Relaxed structures: LaNi6Si4

One point defect at a time was put into LaNi6Si4: Si vacancy (9-fold site); Ni vacancy (12-fold site); H interstitial. The perfect cell has 33 atoms. Its lattice was held, and the atoms relaxed.

LaNi6Si4 (P-6m2), relaxed in r2SCAN:
{"group": "P-6m2", "cell": {"a": 6.616, "c": 3.77}, "sites": [["La", "1a", 0, 0, 0], ["Ni", "3j", 0.5353, 0.0706, 0], ["Ni", "3k", 0.2069, 0.4138, 0.5], ["Si", "1c", "1/3", "2/3", 0], ["Si", "3k", 0.4041, 0.2021, 0.5]]}

LaNi6Si4 (P-6m2), relaxed in PBEsol:
{"group": "P-6m2", "cell": {"a": 6.595, "c": 3.748}, "sites": [["La", "1a", 0, 0, 0], ["Ni", "3j", 0.5355, 0.071, 0], ["Ni", "3k", 0.2065, 0.413, 0.5], ["Si", "1c", "1/3", "2/3", 0], ["Si", "3k", 0.4014, 0.2007, 0.5]]}

LaNi6Si4 (P-6m2), relaxed in r2SCAN+rVV10:
{"group": "P-6m2", "cell": {"a": 6.598, "c": 3.76}, "sites": [["La", "1a", 0, 0, 0], ["Ni", "3j", 0.5352, 0.0705, 0], ["Ni", "3k", 0.2068, 0.4137, 0.5], ["Si", "1c", "1/3", "2/3", 0], ["Si", "3k", 0.4038, 0.2019, 0.5]]}

A neutral Si vacancy (9-fold site) in LaNi6Si4 (P-6m2), 33-atom cell, relaxed in r2SCAN:
{"group": "R32", "cell": {"a": 11.459, "c": 11.31}, "sites": [["La", "9d", 0, 0.6654, 0], ["Ni", "9d", 0, 0.1996, 0], ["Ni", "9e", 0, 0.8735, 0.5], ["Ni", "18f", 0.0004, 0.2014, 0.3329], ["Ni", "18f", 0.0009, 0.8752, 0.8359], ["Si", "6c", 0, 0, 0.3322], ["Si", "9e", 0, 0.4636, 0.5], ["Si", "18f", 0.0018, 0.4642, 0.8317]]}

A neutral Si vacancy (9-fold site) in LaNi6Si4 (P-6m2), 33-atom cell, relaxed in PBEsol:
{"group": "R32", "cell": {"a": 11.422, "c": 11.243}, "sites": [["La", "9d", 0, 0.6651, 0], ["Ni", "9d", 0, 0.1987, 0], ["Ni", "9e", 0, 0.8733, 0.5], ["Ni", "18f", 0.0002, 0.2017, 0.3327], ["Ni", "18f", 0.0009, 0.8751, 0.8372], ["Si", "6c", 0, 0, 0.3316], ["Si", "9e", 0, 0.465, 0.5], ["Si", "18f", 0.0017, 0.4655, 0.8317]]}

A neutral Si vacancy (9-fold site) in LaNi6Si4 (P-6m2), 33-atom cell, relaxed in r2SCAN+rVV10:
{"group": "R32", "cell": {"a": 11.427, "c": 11.281}, "sites": [["La", "9d", 0, 0.6653, 0], ["Ni", "9d", 0, 0.1987, 0], ["Ni", "9e", 0, 0.8735, 0.5], ["Ni", "18f", 0.0002, 0.2013, 0.3328], ["Ni", "18f", 0.0009, 0.8753, 0.8365], ["Si", "6c", 0, 0, 0.332], ["Si", "9e", 0, 0.4637, 0.5], ["Si", "18f", 0.0018, 0.4643, 0.8317]]}

A neutral Ni vacancy (12-fold site) in LaNi6Si4 (P-6m2), 33-atom cell, relaxed in r2SCAN:
32
Lattice="6.6156 0 3.7701 -3.3078 5.7293 3.7701 -3.3078 -5.7293 3.7701" pbc="T T T"
Ni 1.313 -3.05 3.788
Ni -1.313 -3.027 3.788
Si 3.303 -1.907 3.77
La -0.02 0.011 3.77
Ni 3.298 0.388 3.753
Ni -2.015 2.644 3.788
Ni 1.965 2.651 3.752
Ni -3.35 -3.318 5.635
Ni 4.572 -1.189 5.639
Si 2.003 1.142 5.648
Si 4.634 1.15 5.615
Si 3.297 3.309 5.65
Ni 1.262 4.528 5.647
Ni -1.251 4.554 5.629
Si -1.314 -4.556 5.655
Si 1.319 -4.581 5.655
Ni 3.325 -3.357 5.663
Si -0.019 -2.313 5.655
Ni -2.109 -1.169 5.675
Ni 2.046 -1.193 5.681
Si -1.986 1.141 5.695
Si -4.525 1.219 5.66
Ni 0.007 2.365 5.671
Si -3.295 3.424 5.662
Ni 1.287 -3.094 7.512
Si -3.359 -1.889 7.513
La -6.553 -0.033 7.495
Ni 3.319 0.423 7.522
Ni 2.002 2.664 7.54
Si 3.265 -1.876 7.567
La 0.059 -0.038 7.585
Ni -3.292 0.432 7.569

A neutral Ni vacancy (12-fold site) in LaNi6Si4 (P-6m2), 33-atom cell, relaxed in PBEsol:
32
Lattice="6.5945 0 3.7477 -3.2973 5.711 3.7477 -3.2973 -5.711 3.7477" pbc="T T T"
Si 3.297 -1.903 3.748
La -0.019 0.011 3.748
Ni 3.285 0.39 3.731
Ni 1.964 2.652 3.735
Ni -1.315 -3.027 3.76
Ni 1.305 -3.04 3.765
Ni -2.007 2.632 3.771
Si 1.328 -4.574 5.622
Si -1.328 -4.546 5.623
Ni 3.321 -3.354 5.632
Ni -3.342 -3.311 5.605
Si -0.024 -2.288 5.62
Ni -2.101 -1.161 5.638
Ni 2.035 -1.187 5.642
Ni 4.558 -1.187 5.612
Si 1.989 1.142 5.612
Si 4.628 1.138 5.584
Si -4.529 1.161 5.626
Ni 0.009 2.357 5.631
Si 3.324 3.342 5.617
Si -3.291 3.418 5.631
Ni -1.252 4.542 5.601
Ni 1.268 4.512 5.611
Si -1.969 1.134 5.659
Ni 1.281 -3.087 7.462
Si -3.356 -1.875 7.462
Si 3.244 -1.867 7.529
La -6.542 -0.03 7.46
La 0.052 -0.03 7.531
Ni -3.281 0.434 7.528
Ni 3.312 0.422 7.472
Ni 2.003 2.651 7.495

A neutral Ni vacancy (12-fold site) in LaNi6Si4 (P-6m2), 33-atom cell, relaxed in r2SCAN+rVV10:
32
Lattice="6.5976 0 3.7602 -3.2988 5.7137 3.7602 -3.2988 -5.7137 3.7602" pbc="T T T"
Ni 3.288 0.387 3.742
Ni 1.959 2.647 3.744
Ni -1.313 -3.02 3.777
Ni 1.309 -3.041 3.778
Si 3.295 -1.902 3.76
La -0.02 0.011 3.76
Ni -2.009 2.636 3.779
Si 1.317 -4.569 5.64
Si -1.313 -4.543 5.641
Ni -3.342 -3.31 5.621
Ni 3.318 -3.349 5.649
Si -0.021 -2.305 5.64
Ni 4.559 -1.187 5.626
Si 1.998 1.141 5.632
Si 4.622 1.144 5.601
Si -4.514 1.202 5.645
Si 3.299 3.309 5.635
Si -3.288 3.413 5.648
Ni -1.248 4.542 5.617
Ni 1.261 4.515 5.631
Ni -2.103 -1.164 5.66
Ni 2.04 -1.19 5.664
Si -1.979 1.139 5.68
Ni 0.008 2.359 5.654
Ni 1.284 -3.086 7.491
Si -3.353 -1.882 7.491
Si 3.252 -1.869 7.55
La -6.537 -0.033 7.477
Ni 3.311 0.422 7.501
Ni 1.998 2.656 7.52
La 0.059 -0.036 7.564
Ni -3.284 0.431 7.55

A neutral H interstitial in LaNi6Si4 (P-6m2), 33-atom cell, relaxed in r2SCAN:
34
Lattice="6.6156 0 3.7701 -3.3078 5.7293 3.7701 -3.3078 -5.7293 3.7701" pbc="T T T"
La 0.04 0.027 3.71
La -3.291 -5.719 3.77
Ni 1.313 -3.061 3.77
Ni -1.289 -3.04 3.773
Si 3.314 -1.906 3.77
Ni -3.288 0.417 3.776
Ni 3.316 0.411 3.767
Ni -1.991 2.661 3.767
Si 0.012 3.812 3.781
Si -1.271 -4.556 5.632
Ni -3.303 -3.356 5.642
Ni 4.568 -1.171 5.647
Si 4.612 1.167 5.646
Si -3.308 3.431 5.647
Ni -1.238 4.552 5.644
Si 1.317 -4.58 5.663
Ni 3.323 -3.349 5.666
Si 0.041 -2.328 5.654
Ni -4.557 -1.182 5.668
Ni -2.093 -1.208 5.655
Ni 2.062 -1.172 5.653
H -0.814 -0.47 5.655
Si -4.581 1.177 5.678
Si -1.995 1.199 5.656
Si 2.006 1.158 5.655
Ni 0.016 2.371 5.657
Si 3.316 3.41 5.665
Ni 1.27 4.541 5.663
Ni -1.283 -3.057 7.534
Ni 1.309 -3.055 7.543
Si 3.308 -1.896 7.529
Ni -3.278 0.404 7.537
Ni 2.014 2.666 7.543
La 0.043 0.021 7.6

A neutral H interstitial in LaNi6Si4 (P-6m2), 33-atom cell, relaxed in PBEsol:
34
Lattice="6.5945 0 3.7477 -3.2973 5.711 3.7477 -3.2973 -5.711 3.7477" pbc="T T T"
La -3.281 -5.701 3.748
Ni 1.308 -3.052 3.748
Ni -1.283 -3.031 3.749
Si 3.303 -1.901 3.748
La 0.039 0.027 3.684
Ni 3.303 0.411 3.744
Ni -1.986 2.651 3.744
Ni -3.278 0.417 3.753
Si 0.012 3.799 3.759
Si 1.325 -4.57 5.631
Si -1.28 -4.547 5.598
Ni -3.293 -3.35 5.607
Ni 3.312 -3.343 5.633
Si 0.037 -2.3 5.62
Ni -4.548 -1.176 5.636
Ni -2.084 -1.203 5.622
Ni 2.051 -1.167 5.619
Ni 4.557 -1.167 5.612
H -0.788 -0.455 5.622
Si 1.984 1.145 5.622
Si -4.578 1.165 5.645
Si -1.974 1.182 5.623
Si 4.608 1.155 5.61
Ni 0.015 2.359 5.624
Si -3.295 3.432 5.612
Si 3.304 3.413 5.633
Ni -1.239 4.54 5.61
Ni 1.268 4.53 5.631
Ni -1.278 -3.047 7.49
Ni 1.303 -3.046 7.499
Si 3.296 -1.89 7.484
Ni -3.266 0.404 7.494
Ni 2.007 2.655 7.499
La 0.043 0.021 7.559

A neutral H interstitial in LaNi6Si4 (P-6m2), 33-atom cell, relaxed in r2SCAN+rVV10:
34
Lattice="6.5976 0 3.7602 -3.2988 5.7137 3.7602 -3.2988 -5.7137 3.7602" pbc="T T T"
La 0.04 0.027 3.699
La -3.282 -5.704 3.76
Ni 1.31 -3.053 3.76
Ni -1.286 -3.031 3.763
Si 3.305 -1.901 3.76
Ni -3.279 0.416 3.766
Ni 3.306 0.409 3.757
Ni -1.985 2.654 3.757
Si 0.012 3.802 3.771
Si 1.315 -4.567 5.649
Si -1.269 -4.544 5.617
Ni -3.294 -3.347 5.627
Si 0.04 -2.318 5.639
Ni -2.086 -1.205 5.64
Ni 2.055 -1.169 5.638
Ni 4.556 -1.168 5.632
H -0.808 -0.467 5.64
Si -1.988 1.194 5.642
Si 1.999 1.154 5.64
Si 4.6 1.163 5.63
Ni 0.016 2.364 5.642
Si -3.298 3.422 5.632
Ni -1.236 4.54 5.629
Ni 1.267 4.53 5.649
Ni 3.314 -3.34 5.651
Ni -4.546 -1.179 5.654
Si -4.569 1.173 5.663
Si 3.307 3.402 5.65
Ni -1.28 -3.048 7.514
Ni 1.306 -3.046 7.524
Si 3.298 -1.891 7.509
Ni -3.268 0.402 7.517
Ni 2.007 2.659 7.524
La 0.043 0.021 7.581
